Trigonal Au3In4 from first principles

This crystal was modelled from Rh3In4 (R-3m) by replacing Rh by Au.

How was it computed?
The geometry is from r2SCAN (our DFT code, 500 eV cutoff) under symmetry constraints. Values from PBEsol (our DFT code) and the machine-learned potential MACE-MPA-0 follow a separate relaxation.

Computing times, on virtual CPUs of a shared AMD EPYC server
Method | k-points | One run
r2SCAN (our DFT code) | 9×9×9 | 99 s on 1 CPU
r2SCAN (GPAW) | 9×9×9 | not given
PBEsol (our DFT code) | 9×9×9 | 48 s on 1 CPU
OFR2 (VASP) | 9×9×9 | not given
rSCAN (VASP) | 9×9×9 | not given
HISS (our DFT code) | 7×7×7 | 61 s on 8 CPUs
HSE06 (our DFT code) | 7×7×7 | 54 s on 8 CPUs
MACE-MPA-0 | n/a | under 1 s on 1 CPU
One run is the wall time to compute the 7-atom cell from scratch, at fixed geometry with those k-points, plus any analysis of its bands, orbitals and charges, which differs between methods.

The density of states is a broadened average over interpolated bands, and can be 20% or more from the value at the Fermi level itself.

What does the calculation predict?
Formation energy (eV/atom): r2SCAN gives −0.210, PBEsol gives −0.163, MACE-MPA-0 gives −0.174
Volume per atom (Å³): r2SCAN gives 22.80, PBEsol gives 21.99, MACE-MPA-0 gives 23.71
Bulk modulus (GPa): PBEsol gives 72, MACE-MPA-0 gives 43
Density of states at E_F (states/eV per atom): r2SCAN gives 0.35, PBEsol gives 0.33
Highest phonon at Γ (cm⁻¹): PBEsol gives 134, MACE-MPA-0 gives 124

It has no band gap in r2SCAN. It has none in HISS or HSE06 either.

What is known of its stability?
At 0 K, PBEsol finds an imaginary vibration in a supercell of 448 atoms, which may only come from too few k-points.

Where are the atoms?
{"space_group": "R-3m (No. 166, hexagonal axes)", "abc_angstrom": [4.516, 4.516, 27.107], "angles": [90, 90, 120], "sites": [["Au", "3a", 0, 0, 0], ["Au", "6c", 0, 0, 0.2378], ["In", "6c", 0, 0, 0.1298], ["In", "6c", 0, 0, 0.3781]]}